Orthorhombic Cd2Cr2O5 from first principles

The starting structure is that of Ca2Al2O5 (Ima2), with Al replaced by Cr, and Ca replaced by Cd.

VASP relaxed the atoms and the lattice in PBE+U, with PBE PAW potentials (O, Cr_pv, Cd), a 520 eV cutoff, Gaussian smearing of 0.05 eV, U = 3.7 eV on Cr d and 4×4×4 k-points along the computed cell's own vectors. r2SCAN was run once at that geometry, with no U, from the same starting spins. Its potential for Cr has the 3p shell in the core. The spins are collinear and spin–orbit coupling is left out, so no moment has an orbital part. An atom's moment is the part within a sphere round it, so the atoms' moments needn't add up to the cell's. In a test, such moments on V to Ni lay typically 0.2 to 0.4 μB from measured ordered moments. In a test, a search of spin orders like the one below ended with antiparallel spins for three in four known antiferromagnets, and with parallel ones for seven in eight ferromagnets.

Computing times, on virtual CPUs of a shared Intel Xeon server
Method | k-points | Work | Runs | Total CPU time
PBE+U (VASP) | 4×4×4 | 1 cell of 18 atoms, relaxed | 5 | 2.3 h
r2SCAN (VASP) | 4×4×4 | 1 cell of 18 atoms, fixed geometry | 1 | 58 min
A total includes any relaxation, mostly from another method's geometry, and further runs for band edges, spin states, other properties or references, whose cells and meshes can differ.

A machine-learned potential finds that the relaxed structure, once disturbed, distorts and gains about 18 meV per atom or more. The PBE+U formation energy is against the pure elements, each relaxed by the same method but with no U on Cr. It includes the fitted corrections of Wang et al. (2021) that the Materials Project uses: −0.687 eV for each O and −1.999 eV for each Cr. In a test on known compounds, such values lay typically 0.05 eV per atom from measured enthalpies, and over 0.18 in one case of ten. It doesn't show whether the crystal is stable against other compounds.

Property | Method and value
Net spin moment of the 18-atom cell | PBE+U gives 12.00 μB, r2SCAN gives 12.00 μB
Formation energy | PBE+U gives −1.725 eV/atom
Volume | PBE+U gives 12.66 Å³ per atom

In PBE+U the state given has parallel spins, and a gap at the computed k-points. Its spins started with sizes of 4 μB on Cr. The crystal was first relaxed from a start with parallel spins, and two other patterns of signs were then tried at that geometry. The first state is the one given. The nearest other had antiparallel spins that cancel, and lay 12 meV per atom of Cr above it. An order that wasn't tried may lie lower. The relaxation kept the symmetry of the atoms and their starting spins. Any distortions of under 0.02 Å were then averaged out.

The crystal is orthorhombic, Ima2 (No. 46), with a = 14.842 Å, b = 5.525 Å, c = 5.559 Å. These and the sites are of the conventional cell, and the computed one has 18 atoms.

Element | Site | Position | Spin moment in PBE+U (μB) | Spin moment in r2SCAN (μB)
O | 8c | 0.5308, 0.2449, 0.2529 | −0.02 | 0.00
O | 4b | 3/4, 0.1386, 0.1156 | −0.03 | 0.00
O | 8c | 0.1350, 0.4065, 0.0261 | −0.03 | 0.00
Cr | 4a | 0, 0, 0.5060 | 2.97 | 2.92
Cr | 4b | 3/4, 0.0455, 0.4566 | 2.90 | 2.83
Cd | 8c | 0.1098, 0.4911, 0.4862 | 0.02 | 0.02